Relaxed structures: Pd3NiGe4

Hydrostatic pressure was applied to Pd3NiGe4. The atoms and the lattice relaxed at each pressure.

Pd3NiGe4 (Pm), at 2.5 GPa, relaxed in PBEsol (GPAW):
{"group": "Pm", "cell": {"a": 5.595, "b": 3.524, "c": 6.061, "beta": 90.11}, "sites": [["Ge", "1a", 0.1725, 0, 0.4048], ["Ge", "1a", 0.6985, 0, 0.0917], ["Ge", "1b", 0.3114, 0.5, 0.9266], ["Ge", "1b", 0.8231, 0.5, 0.5723], ["Ni", "1b", 0.9935, 0.5, 0.1909], ["Pd", "1a", 0.0069, 0, 0.8148], ["Pd", "1a", 0.503, 0, 0.6891], ["Pd", "1b", 0.4912, 0.5, 0.3097]]}

Pd3NiGe4 (Pm), at 5 GPa, relaxed in PBEsol (GPAW):
{"group": "Pm", "cell": {"a": 5.572, "b": 3.504, "c": 6.029, "beta": 90.12}, "sites": [["Ge", "1a", 0.1715, 0, 0.4048], ["Ge", "1a", 0.6976, 0, 0.0915], ["Ge", "1b", 0.3124, 0.5, 0.9268], ["Ge", "1b", 0.824, 0.5, 0.5721], ["Ni", "1b", 0.9928, 0.5, 0.1901], ["Pd", "1a", 0.0076, 0, 0.8154], ["Pd", "1a", 0.5037, 0, 0.6888], ["Pd", "1b", 0.4905, 0.5, 0.3105]]}

Pd3NiGe4 (Pm), at 7.5 GPa, relaxed in PBEsol (GPAW):
{"group": "Pm", "cell": {"a": 5.55, "b": 3.486, "c": 6.0, "beta": 90.13}, "sites": [["Ge", "1a", 0.1707, 0, 0.4047], ["Ge", "1a", 0.6968, 0, 0.0914], ["Ge", "1b", 0.3132, 0.5, 0.927], ["Ge", "1b", 0.8248, 0.5, 0.5719], ["Ni", "1b", 0.9921, 0.5, 0.1893], ["Pd", "1a", 0.0082, 0, 0.816], ["Pd", "1a", 0.5044, 0, 0.6885], ["Pd", "1b", 0.4898, 0.5, 0.3112]]}

Pd3NiGe4 (Pm), at 10 GPa, relaxed in PBEsol (GPAW):
{"group": "Pm", "cell": {"a": 5.528, "b": 3.47, "c": 5.974, "beta": 90.14}, "sites": [["Ge", "1a", 0.1699, 0, 0.4047], ["Ge", "1a", 0.696, 0, 0.0913], ["Ge", "1b", 0.314, 0.5, 0.9271], ["Ge", "1b", 0.8256, 0.5, 0.5717], ["Ni", "1b", 0.9915, 0.5, 0.1887], ["Pd", "1a", 0.0088, 0, 0.8165], ["Pd", "1a", 0.505, 0, 0.6882], ["Pd", "1b", 0.4892, 0.5, 0.3118]]}
